Relaxed structures: Li3NbO4

In Li3NbO4, every Nb atom was replaced by V or Bi. Each began in the structure of Li3NbO4, and the atoms and the lattice relaxed within its symmetry.

Li3NbO4 (P2/c), relaxed in PBEsol (VASP):
{"group": "P2/c", "cell": {"a": 5.103, "b": 5.99, "c": 5.094, "beta": 108.87}, "sites": [["Li", "2e", 0, 0.0905, 0.75], ["Li", "2e", 0, 0.3713, 0.25], ["Li", "2f", 0.5, 0.1279, 0.25], ["Nb", "2f", 0.5, 0.3427, 0.75], ["O", "4g", 0.2566, 0.136, 0.5164], ["O", "4g", 0.2745, 0.39, 0.9979]]}

Li3NbO4 (P2/c), relaxed in r2SCAN (VASP):
{"group": "P2/c", "cell": {"a": 5.1, "b": 5.999, "c": 5.105, "beta": 108.75}, "sites": [["Li", "2e", 0, 0.0875, 0.75], ["Li", "2e", 0, 0.3705, 0.25], ["Li", "2f", 0.5, 0.1294, 0.25], ["Nb", "2f", 0.5, 0.3414, 0.75], ["O", "4g", 0.2569, 0.1355, 0.5166], ["O", "4g", 0.2743, 0.3897, 0.9979]]}

Li3VO4 (P2/c), relaxed in HSE06 (VASP):
{"group": "P2/c", "cell": {"a": 5.002, "b": 5.812, "c": 4.883, "beta": 108.88}, "sites": [["Li", "2e", 0, 0.131, 0.75], ["Li", "2e", 0, 0.3811, 0.25], ["Li", "2f", 0.5, 0.1371, 0.25], ["O", "4g", 0.2664, 0.1455, 0.5244], ["O", "4g", 0.2811, 0.3888, 0.9825], ["V", "2f", 0.5, 0.3343, 0.75]]}

Li3VO4 (P2/c), relaxed in PBEsol (VASP):
{"group": "P2/c", "cell": {"a": 4.996, "b": 5.796, "c": 4.875, "beta": 109.0}, "sites": [["Li", "2e", 0, 0.1238, 0.75], ["Li", "2e", 0, 0.3801, 0.25], ["Li", "2f", 0.5, 0.1354, 0.25], ["O", "4g", 0.2635, 0.143, 0.521], ["O", "4g", 0.2799, 0.3889, 0.9851], ["V", "2f", 0.5, 0.3354, 0.75]]}

Li3VO4 (P2/c), relaxed in r2SCAN (VASP):
{"group": "P2/c", "cell": {"a": 4.994, "b": 5.798, "c": 4.882, "beta": 109.03}, "sites": [["Li", "2e", 0, 0.1264, 0.75], ["Li", "2e", 0, 0.3804, 0.25], ["Li", "2f", 0.5, 0.1355, 0.25], ["O", "4g", 0.264, 0.1433, 0.5214], ["O", "4g", 0.2793, 0.3884, 0.985], ["V", "2f", 0.5, 0.3358, 0.75]]}

Li3BiO4 (P2/c), relaxed in HSE06 (VASP):
{"group": "P2/c", "cell": {"a": 5.172, "b": 6.278, "c": 5.256, "beta": 107.5}, "sites": [["Bi", "2f", 0.5, 0.3508, 0.75], ["Li", "2e", 0, 0.0646, 0.75], ["Li", "2e", 0, 0.3478, 0.25], ["Li", "2f", 0.5, 0.1117, 0.25], ["O", "4g", 0.2509, 0.1297, 0.5182], ["O", "4g", 0.2682, 0.3959, 0.0145]]}

Li3BiO4 (P2/c), relaxed in PBEsol (VASP):
{"group": "P2/c", "cell": {"a": 5.195, "b": 6.266, "c": 5.286, "beta": 107.9}, "sites": [["Bi", "2f", 0.5, 0.3502, 0.75], ["Li", "2e", 0, 0.0703, 0.75], ["Li", "2e", 0, 0.3468, 0.25], ["Li", "2f", 0.5, 0.1136, 0.25], ["O", "4g", 0.2486, 0.1269, 0.515], ["O", "4g", 0.2636, 0.3929, 0.0133]]}

Li3VO4 (P2/c), held on the lattice of Li3NbO4, relaxed in HSE06 (VASP):
{"group": "P2/c", "cell": {"a": 5.108, "b": 6.009, "c": 5.095, "beta": 108.7}, "sites": [["Li", "2e", 0, 0.1604, 0.75], ["Li", "2e", 0, 0.3828, 0.25], ["Li", "2f", 0.5, 0.1456, 0.25], ["O", "4g", 0.2717, 0.1529, 0.5321], ["O", "4g", 0.2834, 0.3896, 0.9722], ["V", "2f", 0.5, 0.3322, 0.75]]}

Li3VO4 (P2/c), held on the lattice of Li3NbO4, relaxed in PBEsol (VASP):
{"group": "P2/c", "cell": {"a": 5.103, "b": 5.99, "c": 5.094, "beta": 108.86}, "sites": [["Li", "2e", 0, 0.1449, 0.75], ["Li", "2e", 0, 0.384, 0.25], ["Li", "2f", 0.5, 0.1437, 0.25], ["O", "4g", 0.2683, 0.1494, 0.5285], ["O", "4g", 0.2833, 0.3897, 0.9748], ["V", "2f", 0.5, 0.3325, 0.75]]}

Li3VO4 (P2/c), held on the lattice of Li3NbO4, relaxed in r2SCAN (VASP):
{"group": "P2/c", "cell": {"a": 5.102, "b": 5.998, "c": 5.106, "beta": 108.77}, "sites": [["Li", "2e", 0, 0.1458, 0.75], ["Li", "2e", 0, 0.3834, 0.25], ["Li", "2f", 0.5, 0.143, 0.25], ["O", "4g", 0.269, 0.1499, 0.5293], ["O", "4g", 0.2826, 0.3893, 0.9749], ["V", "2f", 0.5, 0.3332, 0.75]]}
